Relaxed structures: HfNiSi2

A uniaxial stress strained HfNiSi2 along [100]. Positive strain is tensile. Indices refer to the conventional cell of the ordered crystal (Pmn21). The atoms and the rest of the lattice relaxed, so that the only stress is the imposed one.

HfNiSi2 (Pmn21), -1.5% uniaxial strain along [100], relaxed in PBE (VASP):
{"group": "Pmn2_1", "cell": {"a": 3.808, "b": 5.745, "c": 5.186}, "sites": [["Hf", "2a", 0, 0.4123, 0.6329], ["Ni", "2a", 0, 0.8969, 0.8661], ["Si", "2a", 0, 0.2526, 0.1428], ["Si", "2a", 0, 0.8597, 0.3583]]}

HfNiSi2 (Pmn21), -0.75% uniaxial strain along [100], relaxed in PBE (VASP):
{"group": "Pmn2_1", "cell": {"a": 3.837, "b": 5.718, "c": 5.178}, "sites": [["Hf", "2a", 0, 0.4113, 0.6334], ["Ni", "2a", 0, 0.8973, 0.8646], ["Si", "2a", 0, 0.2533, 0.1424], ["Si", "2a", 0, 0.8602, 0.3596]]}

HfNiSi2 (Pmn21), +0.75% uniaxial strain along [100], relaxed in PBE (VASP):
{"group": "Pmn2_1", "cell": {"a": 3.895, "b": 5.669, "c": 5.164}, "sites": [["Hf", "2a", 0, 0.4092, 0.6339], ["Ni", "2a", 0, 0.8977, 0.8627], ["Si", "2a", 0, 0.2543, 0.1415], ["Si", "2a", 0, 0.861, 0.3619]]}

HfNiSi2 (Pmn21), +1.5% uniaxial strain along [100], relaxed in PBE (VASP):
{"group": "Pmn2_1", "cell": {"a": 3.924, "b": 5.645, "c": 5.157}, "sites": [["Hf", "2a", 0, 0.4083, 0.634], ["Ni", "2a", 0, 0.8979, 0.8619], ["Si", "2a", 0, 0.2548, 0.141], ["Si", "2a", 0, 0.8615, 0.3631]]}

HfNiSi2 (Pmn21), +1.5% uniaxial strain along [100], other dimensions held, relaxed in PBE (VASP):
{"group": "Pmn2_1", "cell": {"a": 3.924, "b": 5.693, "c": 5.17}, "sites": [["Hf", "2a", 0, 0.4096, 0.6344], ["Ni", "2a", 0, 0.8985, 0.862], ["Si", "2a", 0, 0.2542, 0.1418], ["Si", "2a", 0, 0.8609, 0.3618]]}
